Relaxed structures: MgSe

One point defect at a time was put into MgSe: Mg interstitial; O interstitial. The perfect cell has 32 atoms. Its lattice was held, and the atoms relaxed.

A neutral Mg interstitial in MgSe (Fm-3m), 32-atom cell, spin-polarized, relaxed in PBEsol (VASP):
{"group": "I-43m", "cell": {"a": 10.896}, "sites": [["Mg", "2a", 0, 0, 0], ["Mg", "8c", 0.1484, 0.1484, 0.1484], ["Mg", "24g", 0.1224, 0.1224, 0.6249], ["Se", "8c", 0.13, 0.13, 0.87], ["Se", "24g", 0.1188, 0.3741, 0.6259]]}

A neutral O interstitial in MgSe (Fm-3m), 32-atom cell, relaxed in PBEsol (VASP):
{"group": "R3m", "cell": {"a": 15.41, "c": 9.436}, "sites": [["Mg", "3a", 0, 0, 0.4977], ["Mg", "9b", 0.0912, 0.1825, 0.1808], ["Mg", "9b", 0.1508, 0.0754, 0.8288], ["Mg", "9b", 0.1673, 0.3347, 0.8307], ["Mg", "18c", 0.0815, 0.4134, 0.1678], ["O", "3a", 0, 0, 0.885], ["Se", "3a", 0, 0, 0.0833], ["Se", "9b", 0.0857, 0.1715, 0.6579], ["Se", "9b", 0.1697, 0.3394, 0.3423], ["Se", "9b", 0.1704, 0.0852, 0.3398], ["Se", "18c", 0.0005, 0.2462, 0.9977]]}
